Computed properties of Na2Li3SbO5 (Cm)

This crystal was modelled from Li5BiO5 (Cm) by replacing Bi by Sb, then replacing 40% of the Li by Na in an ordered pattern.

The geometry is from HSE06 (VASP, 520 eV cutoff) under symmetry constraints. Values from r2SCAN (VASP) follow a separate relaxation.

Computing times, on virtual CPUs of a shared Intel Xeon server
Method | k-points | One run
HSE06 (VASP) | 4×4×3 | 11 min on 16 CPUs
r2SCAN (VASP) | 7×7×5 | 6.9 min on 2 CPUs
SCAN (VASP) | 7×7×5 | 10 min on 1 CPU
r2SCAN50 (VASP) | 4×4×3 | 8.5 min on 16 CPUs
RPA@r2SCAN (VASP) | n/a | 2.1 h on 16 CPUs
One run is the wall time to compute the 11-atom cell from scratch, at fixed geometry with those k-points, plus any analysis of its bands, orbitals and charges, which differs between methods. Semilocal runs correct the energies, forces and stresses of HSE06 (VASP) for a coarse k-mesh, and a single run's time leaves them out. The RPA's time for a cell covers about twenty starts of its program, on the primitive cell and several k-meshes, which count as one run.

Spin-orbit coupling is left out of the properties listed below, though the crystal holds Sb. The HSE06 k-mesh is coarse, which can put its gap about 0.05 eV off.

Property | Method and value
Band gap (eV) | HSE06 gives 4.19, r2SCAN gives 3.15
Formation energy (eV/atom) | HSE06 gives −1.748, r2SCAN gives −1.911
Volume per atom (Å³) | HSE06 gives 11.20, r2SCAN gives 11.05
Harmonic-mean electron mass (m_e) | r2SCAN gives 0.474

In HSE06 the gap is indirect; the valence edge is mainly O p; the conduction edge is mainly Sb s, O p and O s. r2SCAN50 typically makes a semiconductor's gap 2.2 eV too wide. The hybrid r2SCAN50 in the program VASP disagrees on the band gap, giving 7.41 eV.

At 0 K, the machine-learned potential MACE-MPA-0 finds no imaginary vibration at the zone centre. Its HSE06 energy of mixing from Li5SbO5 and Na5SbO5 in the C2/m structure is +61 meV/atom. The RPA's numerical error is about 5 meV per atom in a crystal with a clear gap and 15 in one without, or at times three times that, so it doesn't resolve smaller differences. In RPA@r2SCAN (VASP), at the HSE06 geometry, this crystal's formation energy from the elements is −1.893 eV/atom, and its energy of mixing from Li5SbO5 and Na5SbO5 in the C2/m structure is 51.8 meV/atom.

Monoclinic, Cm (No. 8), with a = 10.152 Å, b = 4.108 Å, c = 6.234 Å, β = 108.7°
Na 2a (0.9860, 0, 0.981), 2a (0.3181, 0, 0.638)
Li 2a (0.0367, 0, 0.478), 2a (0.6210, 0, 0.841), 2a (0.6140, 0, 0.265)
O 2a (0.1605, 0, 0.833), 2a (0.1686, 0, 0.301), 2a (0.4508, 0, 0.989), 2a (0.4668, 0, 0.431), 2a (0.7910, 0, 0.127)
Sb 2a (0.3080, 0, 0.141)